Relaxed structures: ZrMo2O8

In ZrMo2O8, a fraction x of the Mo atoms was replaced by W. Every composition used one cell of 11 atoms with 2 of these sites, and the atoms and the lattice relaxed.

ZrMo2O8 (P-3m1), relaxed in vdW-DF-cx+U (VASP):
{"group": "P-3m1", "cell": {"a": 5.905, "c": 5.934}, "sites": [["Mo", "2d", "1/3", "2/3", 0.2966], ["O", "2d", "1/3", "2/3", 0.5824], ["O", "6i", 0.1674, 0.3347, 0.1991], ["Zr", "1a", 0, 0, 0]]}

ZrMoWO8 (P3m1), relaxed in rVV10 (our DFT code) (doubtful: it relaxed to a cell whose proportions differ from the given one's by over 8%):
{"group": "P3m1", "cell": {"a": 5.979, "c": 5.695}, "sites": [["Mo", "1c", "2/3", "1/3", 0.6923], ["O", "1b", "1/3", "2/3", 0.6133], ["O", "1c", "2/3", "1/3", 0.3896], ["O", "3d", 0.1667, 0.3334, 0.2073], ["O", "3d", 0.3355, 0.1678, 0.7925], ["W", "1b", "1/3", "2/3", 0.3071], ["Zr", "1a", 0, 0, 0.9985]]}

ZrMoWO8 (P3m1), relaxed in r2SCAN+D3(BJ) (our DFT code) (doubtful: two programs disagree under rVV10):
{"group": "P3m1", "cell": {"a": 5.899, "c": 5.815}, "sites": [["Mo", "1c", "2/3", "1/3", 0.6985], ["O", "1b", "1/3", "2/3", 0.5966], ["O", "1c", "2/3", "1/3", 0.406], ["O", "3d", 0.167, 0.3341, 0.2021], ["O", "3d", 0.3359, 0.1679, 0.7977], ["W", "1b", "1/3", "2/3", 0.3009], ["Zr", "1a", 0, 0, 0.9986]]}

ZrMoWO8 (P3m1), relaxed in vdW-DF-cx+U (VASP):
{"group": "P3m1", "cell": {"a": 5.924, "c": 5.887}, "sites": [["Mo", "1c", "2/3", "1/3", 0.7014], ["O", "1b", "1/3", "2/3", 0.5935], ["O", "1c", "2/3", "1/3", 0.4131], ["O", "3d", 0.1661, 0.3322, 0.1998], ["O", "3d", 0.3356, 0.1678, 0.7993], ["W", "1b", "1/3", "2/3", 0.298], ["Zr", "1a", 0, 0, 0.9968]]}

ZrW2O8 (P-3m1), unstable to distortion according to a learned potential, relaxed in vdW-DF-cx+U (VASP):
{"group": "P-3m1", "cell": {"a": 5.943, "c": 5.839}, "sites": [["O", "2d", "1/3", "2/3", 0.5981], ["O", "6i", 0.1666, 0.3331, 0.2014], ["W", "2d", "1/3", "2/3", 0.3001], ["Zr", "1a", 0, 0, 0]]}
